LaBiO2Te (I4mm)

The starting structure is a calculated one from the Open Quantum Materials Database.

How was it computed?
HSE06: hybrid DFT (our DFT code), gave the structure
r2SCAN: meta-GGA DFT (our DFT code), relaxed for itself
MACE-MPA-0: machine-learned potential, relaxed for itself
r2SCAN+D4: meta-GGA DFT (our DFT code), relaxed for itself

Computing times, on virtual CPUs of a shared AMD EPYC server
Method | k-points | One run
HSE06 (our DFT code) | 7×7×7 | 42 s on 4 CPUs
HSE06 (VASP) | 4×4×4 | not given
r2SCAN (our DFT code) | 7×7×7 | 34 s on 1 CPU
r2SCAN+D4 (our DFT code) | 7×7×7 | 22 s on 1 CPU
HSE03 (VASP) | 4×4×4 | not given
MACE-MPA-0 | n/a | under 1 s on 1 CPU
One run is the wall time to compute the 5-atom cell from scratch, at fixed geometry with those k-points, plus any analysis of its bands, orbitals and charges, which differs between methods. Semilocal runs correct the energies, forces and stresses of HSE06 (VASP) and HSE03 (VASP) for a coarse k-mesh, and a single run's time leaves them out.

Spin-orbit coupling is left out of the properties listed below, though the crystal holds Bi and Te.

Where are the atoms?
data_LaBiO2Te
_symmetry_space_group_name_H-M 'I4mm'
_symmetry_Int_Tables_number 107
_cell_length_a 4.049
_cell_length_b 4.049
_cell_length_c 12.873
_cell_angle_alpha 90
_cell_angle_beta 90
_cell_angle_gamma 90
loop_
_atom_site_label
_atom_site_fract_x
_atom_site_fract_y
_atom_site_fract_z
O1 0 0.5 0.0992
Te1 0 0 0.3481
La1 0 0 0.9998
Bi1 0 0 0.6865

Bi has 4 O at 2.32 Å.

What is known of its stability?
At 0 K, PBEsol in our DFT code finds no imaginary vibration at the zone centre.

What does the calculation predict?
Property | HSE06 | r2SCAN | MACE-MPA-0 | r2SCAN+D4
Band gap (eV) | 1.42 | 1.15 | n/a | 1.21
Formation energy (eV/atom) | −1.990 | −2.113 | −2.078 | −2.155
Volume per atom (Å³) | 21.11 | 21.33 | 21.60 | 21.07
Bulk modulus (GPa) | n/a | n/a | 75 | n/a
Harmonic-mean electron mass (m_e) | n/a | 0.206 | n/a | 0.208
Harmonic-mean hole mass (m_e) | n/a | 0.60 | n/a | 0.61

In HSE06 the gap is indirect; the conduction edge is mainly Bi p. WC in the program Quantum ESPRESSO disagrees on the band gap, giving 0.75 eV.